Relaxed structures: GeSiCSn

In GeSiCSn, one Sn atom in 9 was replaced by As or Sb. All runs used one cell of 36 atoms, in which the atoms and the lattice relaxed.

GeSiCSn (P3m1), relaxed in PBEsol (Quantum ESPRESSO):
{"group": "P3m1", "cell": {"a": 3.704, "c": 6.171}, "sites": [["C", "1b", "1/3", "2/3", 0.8507], ["Ge", "1c", "2/3", "1/3", 0.3912], ["Si", "1b", "1/3", "2/3", 0.542], ["Sn", "1c", "2/3", "1/3", 0.966]]}

As substituting for Sn in GeSiCSn (P3m1), 1 in 9, relaxed in PBEsol (Quantum ESPRESSO):
{"group": "R3m", "cell": {"a": 11.102, "c": 18.425}, "sites": [["As", "3a", 0, 0, 0.5694], ["C", "9b", 0.2166, 0.1083, 0.6033], ["C", "9b", 0.2216, 0.1108, 0.2731], ["C", "9b", 0.2219, 0.1109, 0.9383], ["Ge", "3a", 0, 0, 0.0926], ["Ge", "3a", 0, 0, 0.4298], ["Ge", "3a", 0, 0, 0.7574], ["Ge", "18c", 0.0003, 0.3328, 0.7581], ["Si", "9b", 0.2215, 0.1107, 0.3764], ["Si", "9b", 0.2216, 0.1108, 0.0413], ["Si", "9b", 0.2219, 0.1109, 0.7068], ["Sn", "3a", 0, 0, 0.2347], ["Sn", "3a", 0, 0, 0.8995], ["Sn", "18c", 0.0001, 0.3328, 0.5667]]}

Sb substituting for Sn in GeSiCSn (P3m1), 1 in 9, relaxed in PBEsol (Quantum ESPRESSO):
{"group": "R3m", "cell": {"a": 11.155, "c": 18.479}, "sites": [["C", "9b", 0.2216, 0.4432, 0.2717], ["C", "9b", 0.222, 0.111, 0.9386], ["C", "9b", 0.222, 0.111, 0.2724], ["Ge", "3a", 0, 0, 0.092], ["Ge", "3a", 0, 0, 0.4231], ["Ge", "3a", 0, 0, 0.7575], ["Ge", "18c", 0, 0.3338, 0.4249], ["Sb", "3a", 0, 0, 0.5677], ["Si", "9b", 0.2214, 0.4428, 0.0421], ["Si", "9b", 0.2218, 0.1109, 0.0417], ["Si", "9b", 0.2219, 0.4437, 0.3752], ["Sn", "3a", 0, 0, 0.2341], ["Sn", "3a", 0, 0, 0.9001], ["Sn", "18c", 0.0006, 0.3347, 0.5668]]}
